Relaxed structures: Na3POS3

In Na3POS3, one O atom in 4 was replaced by N or Se. All runs used one cell of 32 atoms, in which the atoms and the lattice relaxed.

N substituting for O in Na3POS3 (Cmc21), 1 in 4, spin-polarized, relaxed in HSE06:
32
Lattice="-9.5523 0 0 4.7762 -5.8464 6.0241 -4.7762 5.7771 5.9568" pbc="T T T"
P -4.776 2.371 2.613
Na -9.552 1.466 2.892
S 0 -1.407 3.155
Na -6.695 -1.398 3.279
Na -2.857 -1.398 3.279
S -6.476 1.508 3.344
S -3.077 1.508 3.344
O -4.776 -2.298 4.099
N -9.552 3.46 4.084
P -4.776 -2.407 5.622
P -9.552 3.326 5.677
Na 0 -1.548 6
Na -4.776 4.227 5.977
S -4.776 -4.425 6.109
Na -6.699 1.335 6.248
Na -2.853 1.335 6.248
Na -1.908 -4.478 6.284
Na 1.908 -4.478 6.284
S -9.552 1.355 6.332
S -11.276 4.205 6.336
S -7.829 4.205 6.336
S -6.477 -1.564 6.366
S -3.076 -1.564 6.366
O 0 -3.547 7.11
O -4.776 2.243 7.087
P -4.776 2.359 8.61
Na -9.552 1.428 9.081
S 0 -1.482 9.19
Na -6.675 -1.349 9.204
Na -2.878 -1.349 9.204
S -6.473 1.524 9.372
S -3.08 1.524 9.372

N substituting for O in Na3POS3 (Cmc21), 1 in 4, spin-polarized, relaxed in PBEsol:
32
Lattice="-9.4787 0 0 4.7394 -5.8087 5.9889 -4.7394 5.7372 5.9193" pbc="T T T"
P -4.739 2.362 2.598
Na -9.479 1.485 2.862
S 0 -1.366 3.099
Na -6.664 -1.377 3.283
Na -2.815 -1.377 3.283
S -6.447 1.504 3.339
S -3.031 1.504 3.339
N -9.479 3.463 4.037
O -4.739 -2.268 4.054
P -4.739 -2.398 5.587
P -9.479 3.296 5.614
Na 0 -1.546 5.932
Na -4.739 4.196 5.943
S -4.739 -4.43 6.049
Na -6.665 1.309 6.22
Na -2.813 1.309 6.22
Na -1.908 -4.468 6.259
Na 1.908 -4.468 6.259
S -6.451 -1.565 6.34
S -3.028 -1.565 6.34
S -9.479 1.307 6.268
S -11.208 4.168 6.323
S -7.749 4.168 6.323
O -4.739 2.197 7.025
O 0 -3.532 7.05
P -4.739 2.34 8.556
Na -9.479 1.426 8.998
S 0 -1.446 9.133
Na -6.626 -1.333 9.157
Na -2.853 -1.333 9.157
S -6.447 1.525 9.336
S -3.032 1.525 9.336

N substituting for O in Na3POS3 (Cmc21), 1 in 4, spin-polarized, relaxed in r2SCAN:
32
Lattice="-9.508 0 0 4.754 -5.8251 5.9751 -4.754 5.7553 5.9076" pbc="T T T"
P -4.754 2.361 2.587
Na -9.508 1.449 2.911
S 0 -1.388 3.112
Na -6.677 -1.394 3.271
Na -2.831 -1.394 3.271
S -6.459 1.503 3.324
S -3.049 1.503 3.324
O -4.754 -2.296 4.046
N -9.508 3.486 4.028
P -4.754 -2.405 5.572
P -9.508 3.325 5.614
Na -4.754 4.234 5.944
Na 0 -1.535 5.959
S -4.754 -4.427 6.064
Na -1.913 -4.468 6.243
Na 1.913 -4.468 6.243
S -9.508 1.332 6.238
Na -6.679 1.329 6.205
Na -2.829 1.329 6.205
S -6.461 -1.559 6.312
S -3.047 -1.559 6.312
S -11.238 4.19 6.298
S -7.778 4.19 6.298
O 0 -3.545 7.033
O -4.754 2.224 7.007
P -4.754 2.346 8.532
Na -9.508 1.409 8.994
S 0 -1.46 9.1
Na -6.66 -1.345 9.132
Na -2.848 -1.345 9.132
S -6.458 1.517 9.297
S -3.05 1.517 9.297

Se substituting for O in Na3POS3 (Cmc21), 1 in 4, relaxed in HSE06:
32
Lattice="-9.7618 0 0 4.8809 -5.8589 6.1555 -4.8809 5.834 6.1314" pbc="T T T"
Na -9.762 1.186 2.74
P -4.881 2.343 2.698
S 0 -1.446 3.285
S -6.585 1.511 3.421
S -3.177 1.511 3.421
Na -6.838 -1.394 3.453
Na -2.924 -1.394 3.453
Se -9.762 3.59 3.932
O -4.881 -2.293 4.204
P -4.881 -2.405 5.723
Na 0 -1.595 6.118
P -9.762 3.392 6.086
Na -4.881 4.252 6.147
S -4.881 -4.438 6.166
Na -1.909 -4.525 6.447
Na 1.909 -4.525 6.447
S -6.594 -1.553 6.443
S -3.168 -1.553 6.443
Na -6.839 1.447 6.386
Na -2.922 1.447 6.386
S -9.762 1.379 6.582
S -11.478 4.239 6.796
S -8.046 4.239 6.796
O 0 -3.541 7.32
O -4.881 2.29 7.336
P -4.881 2.389 8.863
Na -7.116 -1.154 9.172
Na -2.645 -1.154 9.172
Na -9.762 1.53 9.325
S 0 -1.506 9.449
S -6.588 1.586 9.64
S -3.174 1.586 9.64

Se substituting for O in Na3POS3 (Cmc21), 1 in 4, relaxed in PBEsol:
32
Lattice="-9.7018 0 0 4.8509 -5.8303 6.0918 -4.8509 5.7963 6.0591" pbc="T T T"
Na -9.702 1.192 2.693
P -4.851 2.326 2.671
S 0 -1.415 3.223
Na -6.817 -1.37 3.431
Na -2.885 -1.37 3.431
S -6.571 1.512 3.401
S -3.13 1.512 3.401
Se -9.702 3.597 3.84
O -4.851 -2.256 4.136
P -4.851 -2.4 5.664
Na 0 -1.599 6.044
P -9.702 3.364 5.995
S -4.851 -4.454 6.058
Na -4.851 4.216 6.081
Na -6.812 1.411 6.319
Na -2.89 1.411 6.319
Na -1.92 -4.515 6.394
Na 1.92 -4.515 6.394
S -6.574 -1.566 6.402
S -3.127 -1.566 6.402
S -9.702 1.331 6.461
S -11.429 4.196 6.721
S -7.974 4.196 6.721
O 0 -3.549 7.219
O -4.851 2.236 7.231
P -4.851 2.363 8.767
Na -7.094 -1.125 9.11
Na -2.608 -1.125 9.11
Na -9.702 1.529 9.186
S 0 -1.477 9.335
S -6.572 1.587 9.56
S -3.13 1.587 9.56

Se substituting for O in Na3POS3 (Cmc21), 1 in 4, relaxed in r2SCAN:
32
Lattice="-9.7248 0 0 4.8624 -5.8495 6.0828 -4.8624 5.8242 6.0586" pbc="T T T"
P -4.862 2.328 2.667
Na -9.725 1.188 2.774
S 0 -1.435 3.217
Na -6.826 -1.397 3.425
Na -2.899 -1.397 3.425
S -6.571 1.496 3.39
S -3.154 1.496 3.39
Se -9.725 3.64 3.828
O -4.862 -2.297 4.133
P -4.862 -2.407 5.656
P -9.725 3.396 5.978
S -4.862 -4.445 6.105
Na 0 -1.583 6.063
Na -4.862 4.27 6.116
Na -6.82 1.438 6.311
Na -2.904 1.438 6.311
Na -1.925 -4.518 6.392
Na 1.925 -4.518 6.392
S -6.582 -1.551 6.373
S -3.143 -1.551 6.373
S -9.725 1.361 6.431
S -11.447 4.225 6.708
S -8.003 4.225 6.708
O 0 -3.551 7.214
O -4.862 2.26 7.227
P -4.862 2.375 8.755
Na -7.114 -1.126 9.08
Na -2.611 -1.126 9.08
Na -9.725 1.513 9.193
S 0 -1.497 9.334
S -6.58 1.589 9.538
S -3.145 1.589 9.538
